Relaxed structures: Co3Si

In Co3Si, one Co atom in 18 was replaced by Cu, Ru or Rh. All runs used one cell of 24 atoms, in which the atoms and the lattice relaxed.

Cu substituting for Co in Co3Si (P63/mmc), 1 in 18, relaxed in r2SCAN:
24
Lattice="-2.4664 4.2191 3.92 -2.4664 -4.2191 3.92 4.932 0 3.9195" pbc="T T T"
Co -1.237 -0.708 2.927
Co 1.25 -0.708 2.925
Co -0.002 1.391 2.95
Co -1.237 -3.503 4.895
Si -2.516 -1.401 4.903
Cu 0 -1.382 4.9
Si 2.515 -1.401 4.897
Co -1.245 0.713 4.896
Co 1.244 0.713 4.904
Co 3.707 0.712 4.9
Co -2.451 2.82 4.894
Si 0 2.82 4.9
Si -2.468 1.386 6.836
Co 0.001 1.391 6.849
Si 0.001 -2.833 6.883
Co 2.466 -2.824 6.86
Co -3.706 -0.71 6.862
Co -1.25 -0.708 6.874
Co 1.236 -0.708 6.873
Si 2.466 1.401 6.86
Co 1.239 3.509 6.858
Co -0.016 -1.399 8.825
Co -1.23 0.716 8.824
Co 1.224 0.712 8.819

Cu substituting for Co in Co3Si (P63/mmc), 1 in 18, relaxed in PBEsol:
24
Lattice="-2.4639 4.2178 3.9138 -2.4639 -4.2178 3.9138 4.9276 0 3.9137" pbc="T T T"
Co -1.236 -0.709 2.92
Co 1.249 -0.707 2.92
Co 0 1.388 2.948
Co -1.236 -3.5 4.887
Si -2.51 -1.401 4.896
Cu 0 -1.378 4.892
Si 2.51 -1.401 4.888
Co -1.244 0.711 4.888
Co 1.244 0.711 4.897
Co 3.706 0.713 4.892
Co -2.449 2.819 4.887
Si 0 2.818 4.892
Co 2.464 -2.825 6.849
Co -3.701 -0.711 6.849
Si -2.465 1.388 6.829
Co 0 1.388 6.837
Si 2.464 1.401 6.849
Co 1.237 3.507 6.849
Si 0.001 -2.83 6.87
Co -1.249 -0.707 6.864
Co 1.236 -0.709 6.865
Co -0.015 -1.398 8.811
Co -1.228 0.717 8.812
Co 1.221 0.713 8.807

Cu substituting for Co in Co3Si (P63/mmc), 1 in 18, relaxed in r2SCAN+rVV10:
24
Lattice="-2.4606 4.2081 3.9112 -2.4606 -4.2081 3.9112 4.9201 0 3.9104" pbc="T T T"
Co -1.234 -0.707 2.921
Co 1.246 -0.707 2.92
Co -0.002 1.386 2.944
Co -1.235 -3.493 4.885
Si -2.509 -1.397 4.892
Cu 0 -1.378 4.889
Si 2.508 -1.397 4.885
Co -1.242 0.711 4.884
Co 1.241 0.711 4.893
Co 3.698 0.71 4.889
Co -2.446 2.814 4.884
Si 0 2.813 4.889
Co 2.46 -2.818 6.844
Co -3.698 -0.708 6.846
Si -2.462 1.382 6.822
Co 0.001 1.386 6.833
Si 2.46 1.397 6.844
Co 1.236 3.5 6.842
Si 0.001 -2.826 6.867
Co -1.247 -0.707 6.857
Co 1.233 -0.707 6.856
Co -0.016 -1.395 8.805
Co -1.227 0.715 8.803
Co 1.221 0.71 8.799

Cu substituting for Co in Co3Si (P63/mmc), 1 in 18, relaxed in HSE06:
24
Lattice="-2.4527 4.2022 3.9052 -2.4527 -4.2022 3.9052 4.9129 0 3.91" pbc="T T T"
Co -1.23 -0.685 2.91
Co 1.251 -0.702 2.907
Co -0.011 1.396 2.914
Co -1.249 -3.506 4.855
Si -2.504 -1.387 4.873
Cu 0.003 -1.384 4.883
Si 2.511 -1.387 4.894
Co -1.225 0.719 4.885
Co 1.231 0.719 4.882
Co 3.689 0.712 4.859
Co -2.441 2.791 4.867
Si 0.003 2.815 4.883
Co 2.46 -2.798 6.838
Co -3.691 -0.711 6.841
Si -2.446 1.371 6.821
Si 2.46 1.374 6.838
Co 1.244 3.491 6.832
Si 0 -2.831 6.851
Co -1.245 -0.702 6.86
Co 1.236 -0.685 6.857
Co 0.017 1.396 6.853
Co -0.005 -1.411 8.806
Co -1.198 0.696 8.817
Co 1.23 0.712 8.818

Ru substituting for Co in Co3Si (P63/mmc), 1 in 18, relaxed in r2SCAN:
24
Lattice="-2.4465 4.287 3.9289 -2.4465 -4.287 3.9289 4.9059 0 3.9369" pbc="T T T"
Co -1.232 -0.679 2.927
Co 1.242 -0.683 2.929
Co 0.023 1.446 2.932
Co -1.236 -3.634 4.888
Ru 0.005 -1.475 4.914
Si -2.476 -1.419 4.911
Si 2.487 -1.419 4.918
Co 3.696 0.718 4.915
Co -1.218 0.759 4.9
Co 1.229 0.759 4.929
Co -2.462 2.852 4.919
Si 0.005 2.851 4.914
Si -2.449 1.379 6.827
Si 0.014 -2.908 6.931
Co 2.458 -2.837 6.883
Co -3.683 -0.723 6.873
Co -1.231 -0.683 6.9
Co 1.242 -0.679 6.902
Co -0.012 1.446 6.897
Si 2.458 1.43 6.883
Co 1.247 3.564 6.885
Co 0.027 -1.435 8.839
Co -1.199 0.653 8.87
Co 1.22 0.718 8.851

Ru substituting for Co in Co3Si (P63/mmc), 1 in 18, relaxed in PBEsol:
24
Lattice="-2.4468 4.2823 3.9225 -2.4468 -4.2823 3.9225 4.9023 0 3.928" pbc="T T T"
Co -1.232 -0.684 2.923
Co 1.238 -0.688 2.924
Co 0.02 1.443 2.928
Co -1.236 -3.62 4.884
Ru 0.004 -1.464 4.905
Si -2.478 -1.42 4.905
Si 2.485 -1.42 4.906
Co 3.693 0.716 4.907
Co -1.22 0.754 4.891
Co 1.227 0.754 4.92
Si 0.004 2.846 4.905
Co -2.463 2.851 4.908
Si -2.45 1.379 6.812
Si 0.01 -2.903 6.921
Co 2.455 -2.836 6.869
Co -3.681 -0.718 6.864
Co -1.231 -0.688 6.887
Co 1.239 -0.684 6.888
Co -0.012 1.443 6.883
Si 2.455 1.428 6.869
Co 1.242 3.564 6.87
Co 0.024 -1.431 8.826
Co -1.203 0.662 8.85
Co 1.216 0.716 8.832

Ru substituting for Co in Co3Si (P63/mmc), 1 in 18, relaxed in r2SCAN+rVV10:
24
Lattice="-2.4409 4.2756 3.9201 -2.4409 -4.2756 3.9201 4.8945 0 3.9279" pbc="T T T"
Co -1.229 -0.677 2.92
Co 1.239 -0.682 2.922
Co 0.023 1.441 2.926
Co -1.234 -3.624 4.878
Ru 0.005 -1.47 4.903
Si -2.471 -1.415 4.901
Si 2.482 -1.415 4.906
Co 3.688 0.716 4.904
Co -1.215 0.756 4.889
Co 1.226 0.756 4.918
Co -2.457 2.845 4.908
Si 0.005 2.844 4.903
Si -2.444 1.375 6.811
Si 0.014 -2.9 6.915
Co 2.453 -2.83 6.867
Co -3.675 -0.721 6.858
Co -1.228 -0.682 6.885
Co 1.239 -0.677 6.887
Co -0.012 1.441 6.881
Si 2.453 1.426 6.867
Co 1.245 3.554 6.869
Co 0.026 -1.431 8.819
Co -1.196 0.652 8.849
Co 1.217 0.716 8.831

Ru substituting for Co in Co3Si (P63/mmc), 1 in 18, relaxed in HSE06:
24
Lattice="-2.4299 4.2691 3.9136 -2.4299 -4.2691 3.9136 4.8748 0 3.9229" pbc="T T T"
Co -1.223 -0.667 2.913
Co 1.235 -0.665 2.923
Co 0.028 1.445 2.921
Co -1.231 -3.642 4.865
Ru 0.006 -1.49 4.896
Si -2.461 -1.413 4.89
Si 2.474 -1.413 4.902
Co 3.672 0.713 4.898
Co -1.204 0.756 4.885
Co 1.216 0.756 4.907
Co -2.445 2.838 4.908
Si 0.006 2.843 4.896
Co -3.66 -0.722 6.849
Si -2.439 1.373 6.804
Si 0.022 -2.896 6.901
Co 2.444 -2.819 6.857
Co -1.223 -0.665 6.869
Co 1.235 -0.667 6.879
Co -0.016 1.445 6.871
Si 2.444 1.433 6.857
Co 1.242 3.547 6.856
Co 0.028 -1.431 8.798
Co -1.186 0.627 8.84
Co 1.215 0.713 8.817

Rh substituting for Co in Co3Si (P63/mmc), 1 in 18, relaxed in r2SCAN:
24
Lattice="-2.4531 4.2769 3.9305 -2.4531 -4.2769 3.9305 4.9143 0 3.9356" pbc="T T T"
Co -1.234 -0.673 2.915
Co 1.251 -0.68 2.92
Co 0.017 1.444 2.932
Co -1.245 -3.631 4.893
Rh 0.003 -1.459 4.915
Si -2.489 -1.418 4.912
Si 2.496 -1.418 4.919
Co -1.225 0.749 4.904
Co 1.232 0.749 4.927
Co 3.697 0.713 4.912
Co -2.457 2.841 4.918
Si 0.003 2.841 4.915
Si -2.455 1.387 6.844
Si 0.009 -2.89 6.917
Co 2.461 -2.829 6.883
Co -3.696 -0.722 6.872
Co -1.245 -0.68 6.91
Co 1.241 -0.673 6.915
Co -0.01 1.444 6.899
Si 2.461 1.427 6.883
Co 1.25 3.555 6.89
Co 0.011 -1.436 8.843
Co -1.201 0.646 8.869
Co 1.224 0.713 8.854

Rh substituting for Co in Co3Si (P63/mmc), 1 in 18, relaxed in PBEsol:
24
Lattice="-2.4518 4.2731 3.9232 -2.4518 -4.2731 3.9232 4.9115 0 3.9281" pbc="T T T"
Co -1.234 -0.676 2.909
Co 1.251 -0.683 2.913
Co 0.016 1.441 2.926
Co -1.244 -3.622 4.883
Rh 0.003 -1.451 4.906
Si -2.486 -1.418 4.903
Si 2.493 -1.418 4.909
Co -1.226 0.746 4.894
Co 1.232 0.746 4.918
Co 3.695 0.714 4.903
Co -2.457 2.839 4.908
Si 0.003 2.838 4.906
Si -2.453 1.388 6.833
Si 0.008 -2.885 6.902
Co 2.459 -2.829 6.87
Co -3.694 -0.721 6.859
Co -1.244 -0.683 6.899
Co 1.241 -0.676 6.903
Co -0.01 1.441 6.886
Si 2.459 1.425 6.87
Co 1.248 3.552 6.876
Co 0.011 -1.434 8.827
Co 1.223 0.714 8.837
Co -1.201 0.651 8.852

Rh substituting for Co in Co3Si (P63/mmc), 1 in 18, relaxed in r2SCAN+rVV10:
24
Lattice="-2.4481 4.265 3.9214 -2.4481 -4.265 3.9214 4.9041 0 3.9263" pbc="T T T"
Co -1.232 -0.673 2.908
Co 1.249 -0.68 2.913
Co 0.016 1.438 2.925
Co -1.242 -3.619 4.881
Rh 0.003 -1.453 4.904
Si -2.484 -1.413 4.901
Si 2.49 -1.413 4.907
Co -1.223 0.747 4.892
Co 1.229 0.747 4.916
Co 3.69 0.713 4.901
Co -2.452 2.835 4.907
Si 0.003 2.834 4.904
Si -2.45 1.384 6.828
Si 0.008 -2.881 6.901
Co 2.455 -2.823 6.867
Co -3.689 -0.721 6.856
Co -1.242 -0.68 6.894
Co 1.238 -0.673 6.899
Co -0.01 1.438 6.883
Si 2.455 1.423 6.867
Co 1.247 3.544 6.873
Co 0.011 -1.43 8.822
Co -1.199 0.646 8.848
Co 1.221 0.713 8.833

Rh substituting for Co in Co3Si (P63/mmc), 1 in 18, relaxed in HSE06:
24
Lattice="-2.4351 4.264 3.9149 -2.4351 -4.264 3.9149 4.8816 0 3.9221" pbc="T T T"
Co 1.236 -0.66 2.916
Co -1.213 -0.646 2.907
Co 0.022 1.459 2.916
Co -1.235 -3.646 4.872
Rh 0.005 -1.488 4.897
Si -2.477 -1.414 4.882
Si 2.486 -1.414 4.911
Co -1.206 0.742 4.886
Co 1.216 0.742 4.907
Co 3.675 0.699 4.895
Co -2.431 2.817 4.903
Si 0.005 2.833 4.897
Co -3.672 -0.712 6.841
Si -2.445 1.378 6.81
Si 0.02 -2.886 6.898
Co 2.446 -2.806 6.858
Co -1.227 -0.66 6.877
Co 1.222 -0.646 6.887
Si 2.446 1.429 6.858
Co -0.012 1.459 6.878
Co 1.246 3.552 6.867
Co 0.005 -1.447 8.806
Co -1.19 0.618 8.836
Co 1.217 0.699 8.82
